Computed properties of Ti3InB4 (Pmmm)

This crystal was modelled from Sc3InB4 (Pmmm) by replacing Sc by Ti.

How was it computed?
r2SCAN: meta-GGA DFT, gave the structure
HSE06: hybrid DFT, relaxed for itself
PBEsol: plane-wave DFT, relaxed for itself

Computing times, on virtual CPUs of a shared AMD EPYC server
Method | k-points | One run
r2SCAN | 13×12×5 | 60 s on 1 CPU
PBEsol | 13×12×5 | 40 s on 1 CPU
r2SCAN+SOC | 13×12×5 | 65 s on 2 CPUs
HSE06 | 11×10×4 | 44 s on 4 CPUs
One run is the wall time to compute the 8-atom cell from scratch, at fixed geometry with those k-points, plus any analysis of its bands, orbitals and charges, which differs between methods.

The resistivity is only the part that phonons cause in a perfect, ordered crystal, by the Boltzmann equation with harmonic phonons and no thermal expansion. In tests, half of 74 compounds measured 1.1 to 2 times r2SCAN's value, or 1.2 to 2.1 times PBEsol's, in part from their defects. A quarter measured more, carbides often several times as much, and a few about a third less than was computed. The mean over directions is the inverse of the mean conductivity, and is near a polycrystal's value. HSE06 tends to make a metal's bands too wide and its moments too large, so a GGA is often nearer to measurement.

Where are the atoms?
The crystal is orthorhombic (Pmmm). Its primitive cell in POSCAR format:
Ti3InB4
1.0
3.048 0 0
0 3.2904 0
0 0 8.7818
B Ti In
4 3 1
Direct
0 0.5 0.1984
0 0.5 0.8016
0.5 0.5 0.1027
0.5 0.5 0.8973
0 0 0
0.5 0 0.2843
0.5 0 0.7157
0 0.5 0.5

What is known of its stability?
At 0 K, r2SCAN finds no imaginary vibration in a supercell of 256 atoms.

What does the calculation predict?
Property | r2SCAN | HSE06 | PBEsol
Formation energy (eV/atom) | −0.815 | −0.829 | −0.820
Volume per atom (Å³) | 11.01 | 10.88 | 10.78
Resistivity from phonons at 300 K (mean over directions), in μΩ cm | 27.3 | n/a | 25.2
Bulk modulus (GPa) | n/a | 184 | 181

It has no band gap in r2SCAN, and the states at the Fermi level are mainly Ti d. It has none in HSE06 either.